Monoclinic Pd7InSb2As2 from first principles

The starting structure is a calculated one from the Alexandria database (agm004593427).

Structure relaxed by r2SCAN in our DFT code. Also run on that structure: the hybrid HSE06 (our DFT code). Relaxed separately: PBEsol (our DFT code) and the machine-learned potential PET-OMAD-S.

Computing times, on virtual CPUs of a shared AMD EPYC server
Method | k-points | One run
r2SCAN (our DFT code) | 9×9×2 | 2.4 min on 1 CPU
r2SCAN (VASP) | 9×9×2 | not given
PBEsol (our DFT code) | 9×9×2 | 83 s on 1 CPU
r2SCAN+D3(BJ)-ATM (our DFT code) | 9×9×2 | 98 s on 1 CPU
SCAN+rVV10 (VASP) | 9×9×2 | not given
HSE06 (our DFT code) | 9×9×2 | 2.4 min on 8 CPUs
PET-OMAD-S | n/a | under 1 s on 1 CPU
One run is the wall time to compute the 12-atom cell from scratch, at fixed geometry with those k-points, plus any analysis of its bands, orbitals and charges, which differs between methods.

To within 0.02 Å, the relaxed crystal has the higher symmetry I4/mmm. In a test of crystals so near a higher symmetry, about one in twenty had stopped over 1 meV per atom short of its minimum. HSE06 tends to make a metal's bands too wide and its moments too large, so a GGA is often nearer to measurement. The density of states is a broadened average over interpolated bands, and can be 20% or more from the value at the Fermi level itself.

The crystal is monoclinic, C2/m (No. 12), with a = 5.531 Å, b = 5.529 Å, c = 15.448 Å, β = 100.3°. Its sites are As 4i (0.117, 0, 0.2343); Pd 2a (0, 0, 0), 4i (0.199, 0, 0.3966), 8j (0.319, 0.250, 0.1383); In 2b (0, 1/2, 0); Sb 4i (0.286, 0, 0.5722).

At 0 K, PBEsol finds no imaginary vibration at the zone centre, though PET-OMAD-S finds a vibration that is very soft or unstable.

Property | Method and value
Formation energy (eV/atom) | r2SCAN gives −0.407, PBEsol gives −0.392, PET-OMAD-S gives −0.375
Volume per atom (Å³) | r2SCAN gives 19.36, PBEsol gives 18.94, PET-OMAD-S gives 18.96
Bulk modulus (GPa) | PBEsol gives 117, PET-OMAD-S gives 113
Density of states within 0.4 eV of E_F (states/eV per atom) | r2SCAN gives 0.33, HSE06 gives 0.27, PBEsol gives 0.34
Highest phonon at Γ (cm⁻¹) | PBEsol gives 273, PET-OMAD-S gives 277

It has no band gap in r2SCAN. It has none in HSE06 either.